Relaxed structures: NbWMo4

In NbWMo4, every W atom was replaced by Ti, Ru or Ta. Each began in the structure of NbWMo4, and the atoms and the lattice relaxed within its symmetry.

NbWMo4 (Cmm2), relaxed in r2SCAN+D3(BJ)-ATM+SOC:
{"group": "Cmm2", "cell": {"a": 3.164, "b": 4.486, "c": 13.454}, "sites": [["Mo", "2a", 0, 0, 0.3383], ["Mo", "2a", 0, 0, 0.6672], ["Mo", "2a", 0, 0, 0.9945], ["Mo", "2b", 0, 0.5, 0.8317], ["Nb", "2b", 0, 0.5, 0.1663], ["W", "2b", 0, 0.5, 0.5021]]}

NbWMo4 (Cmm2), relaxed in HSE06:
{"group": "Cmm2", "cell": {"a": 3.159, "b": 4.485, "c": 13.397}, "sites": [["Mo", "2a", 0, 0, 0.3384], ["Mo", "2a", 0, 0, 0.6675], ["Mo", "2a", 0, 0, 0.9939], ["Mo", "2b", 0, 0.5, 0.8316], ["Nb", "2b", 0, 0.5, 0.1663], ["W", "2b", 0, 0.5, 0.5023]]}

NbWMo4 (Cmm2), relaxed in HSE12:
{"group": "Cmm2", "cell": {"a": 3.157, "b": 4.487, "c": 13.378}, "sites": [["Mo", "2a", 0, 0, 0.3385], ["Mo", "2a", 0, 0, 0.6676], ["Mo", "2a", 0, 0, 0.9938], ["Mo", "2b", 0, 0.5, 0.8316], ["Nb", "2b", 0, 0.5, 0.1663], ["W", "2b", 0, 0.5, 0.5023]]}

NbTiMo4 (Cmm2), relaxed in PBEsol:
{"group": "Cmm2", "cell": {"a": 3.149, "b": 4.492, "c": 13.292}, "sites": [["Mo", "2a", 0, 0, 0.3379], ["Mo", "2a", 0, 0, 0.6678], ["Mo", "2a", 0, 0, 0.9947], ["Mo", "2b", 0, 0.5, 0.831], ["Nb", "2b", 0, 0.5, 0.1668], ["Ti", "2b", 0, 0.5, 0.5018]]}

NbTiMo4 (Cmm2), relaxed in r2SCAN+D3(BJ)-ATM+SOC:
{"group": "Cmm2", "cell": {"a": 3.167, "b": 4.512, "c": 13.365}, "sites": [["Mo", "2a", 0, 0, 0.3379], ["Mo", "2a", 0, 0, 0.6682], ["Mo", "2a", 0, 0, 0.9944], ["Mo", "2b", 0, 0.5, 0.8311], ["Nb", "2b", 0, 0.5, 0.1666], ["Ti", "2b", 0, 0.5, 0.5018]]}

NbTiMo4 (Cmm2), relaxed in HSE06:
{"group": "Cmm2", "cell": {"a": 3.161, "b": 4.491, "c": 13.382}, "sites": [["Mo", "2a", 0, 0, 0.3378], ["Mo", "2a", 0, 0, 0.6689], ["Mo", "2a", 0, 0, 0.994], ["Mo", "2b", 0, 0.5, 0.8315], ["Nb", "2b", 0, 0.5, 0.1663], ["Ti", "2b", 0, 0.5, 0.5015]]}

NbRuMo4 (Cmm2), unstable to distortion according to a learned potential, relaxed in PBEsol:
{"group": "Cmm2", "cell": {"a": 3.155, "b": 4.423, "c": 13.216}, "sites": [["Mo", "2a", 0, 0, 0.3434], ["Mo", "2a", 0, 0, 0.6622], ["Mo", "2a", 0, 0, 0.9944], ["Mo", "2b", 0, 0.5, 0.8284], ["Nb", "2b", 0, 0.5, 0.1689], ["Ru", "2b", 0, 0.5, 0.5027]]}

NbRuMo4 (Cmm2), unstable to distortion according to a learned potential, relaxed in r2SCAN+D3(BJ)-ATM+SOC:
{"group": "Cmm2", "cell": {"a": 3.166, "b": 4.446, "c": 13.271}, "sites": [["Mo", "2a", 0, 0, 0.3436], ["Mo", "2a", 0, 0, 0.6621], ["Mo", "2a", 0, 0, 0.9942], ["Mo", "2b", 0, 0.5, 0.8283], ["Nb", "2b", 0, 0.5, 0.169], ["Ru", "2b", 0, 0.5, 0.5027]]}

NbRuMo4 (Cmm2), unstable to distortion according to a learned potential, relaxed in HSE06:
{"group": "Cmm2", "cell": {"a": 3.15, "b": 4.438, "c": 13.25}, "sites": [["Mo", "2a", 0, 0, 0.344], ["Mo", "2a", 0, 0, 0.6622], ["Mo", "2a", 0, 0, 0.9938], ["Mo", "2b", 0, 0.5, 0.8283], ["Nb", "2b", 0, 0.5, 0.1689], ["Ru", "2b", 0, 0.5, 0.5028]]}

NbTaMo4 (Cmm2), relaxed in PBEsol:
{"group": "Cmm2", "cell": {"a": 3.171, "b": 4.517, "c": 13.39}, "sites": [["Mo", "2a", 0, 0, 0.3336], ["Mo", "2a", 0, 0, 0.6713], ["Mo", "2a", 0, 0, 0.995], ["Mo", "2b", 0, 0.5, 0.8332], ["Nb", "2b", 0, 0.5, 0.1646], ["Ta", "2b", 0, 0.5, 0.5022]]}

NbTaMo4 (Cmm2), relaxed in r2SCAN+D3(BJ)-ATM+SOC:
{"group": "Cmm2", "cell": {"a": 3.183, "b": 4.548, "c": 13.429}, "sites": [["Mo", "2a", 0, 0, 0.334], ["Mo", "2a", 0, 0, 0.6712], ["Mo", "2a", 0, 0, 0.9947], ["Mo", "2b", 0, 0.5, 0.8331], ["Nb", "2b", 0, 0.5, 0.1647], ["Ta", "2b", 0, 0.5, 0.5022]]}

NbTaMo4 (Cmm2), relaxed in HSE06:
{"group": "Cmm2", "cell": {"a": 3.179, "b": 4.543, "c": 13.394}, "sites": [["Mo", "2a", 0, 0, 0.3336], ["Mo", "2a", 0, 0, 0.6719], ["Mo", "2a", 0, 0, 0.9945], ["Mo", "2b", 0, 0.5, 0.8333], ["Nb", "2b", 0, 0.5, 0.1647], ["Ta", "2b", 0, 0.5, 0.5021]]}

NbTaMo4 (Cmm2), relaxed in HSE12:
{"group": "Cmm2", "cell": {"a": 3.173, "b": 4.568, "c": 13.328}, "sites": [["Mo", "2a", 0, 0, 0.3335], ["Mo", "2a", 0, 0, 0.6718], ["Mo", "2a", 0, 0, 0.9946], ["Mo", "2b", 0, 0.5, 0.8333], ["Nb", "2b", 0, 0.5, 0.1651], ["Ta", "2b", 0, 0.5, 0.5017]]}
